Relaxed structures: AlGaPAs

The Ga and Al atoms of AlGaPAs were arranged in different patterns on the sites that they share. All patterns used one cell of 16 atoms with 8 of these sites, and the atoms and the lattice relaxed.

AlGaPAs (P-4m2), relaxed in PBEsol (VASP):
{"group": "P-4m2", "cell": {"a": 3.932, "c": 11.123}, "sites": [["Al", "2g", 0, 0.5, 0.6211], ["As", "2e", 0, 0, 0.2491], ["Ga", "2g", 0, 0.5, 0.1198], ["P", "1b", 0.5, 0.5, 0], ["P", "1c", 0.5, 0.5, 0.5]]}

AlGaPAs (I212121), relaxed in PBEsol (VASP):
{"group": "I2_12_12_1", "cell": {"a": 5.559, "b": 5.561, "c": 22.261}, "sites": [["Al", "4c", 0, 0.25, 0.6848], ["Al", "4c", 0, 0.25, 0.9351], ["As", "4a", 0.2485, 0.5, 0.75], ["As", "4b", 0.25, 0.4999, 0.5], ["Ga", "4c", 0, 0.25, 0.1857], ["Ga", "4c", 0, 0.25, 0.4354], ["P", "8d", 0.2484, 0.0007, 0.125]]}

AlGaPAs (C2), relaxed in PBEsol (VASP):
{"group": "C2", "cell": {"a": 7.863, "b": 22.254, "c": 5.56, "beta": 134.98}, "sites": [["Al", "2a", 0, 0.0644, 0], ["Al", "2a", 0, 0.3147, 0], ["Al", "2a", 0, 0.5647, 0], ["Al", "2b", 0, 0.9346, 0.5], ["As", "4c", 0.2499, 0.4997, 0.0006], ["As", "4c", 0.25, 0.7496, 0.9992], ["Ga", "2a", 0, 0.8139, 0], ["Ga", "2b", 0, 0.1852, 0.5], ["Ga", "2b", 0, 0.4351, 0.5], ["Ga", "2b", 0, 0.6849, 0.5], ["P", "4c", 0.2494, 0.1248, 0.4994], ["P", "4c", 0.2498, 0.8745, 0.4982]]}

AlGaPAs (Fmm2), relaxed in PBEsol (VASP):
{"group": "Fmm2", "cell": {"a": 7.863, "b": 7.865, "c": 22.254}, "sites": [["Al", "4a", 0, 0, 0.435], ["Al", "4a", 0, 0, 0.6855], ["Al", "8b", 0.25, 0.25, 0.065], ["As", "8d", 0.2494, 0, 0.5001], ["As", "8d", 0.2498, 0, 0.7506], ["Ga", "4a", 0, 0, 0.1862], ["Ga", "4a", 0, 0, 0.9356], ["Ga", "8b", 0.25, 0.25, 0.3151], ["P", "8c", 0, 0.249, 0.8752], ["P", "8c", 0, 0.2494, 0.1255]]}
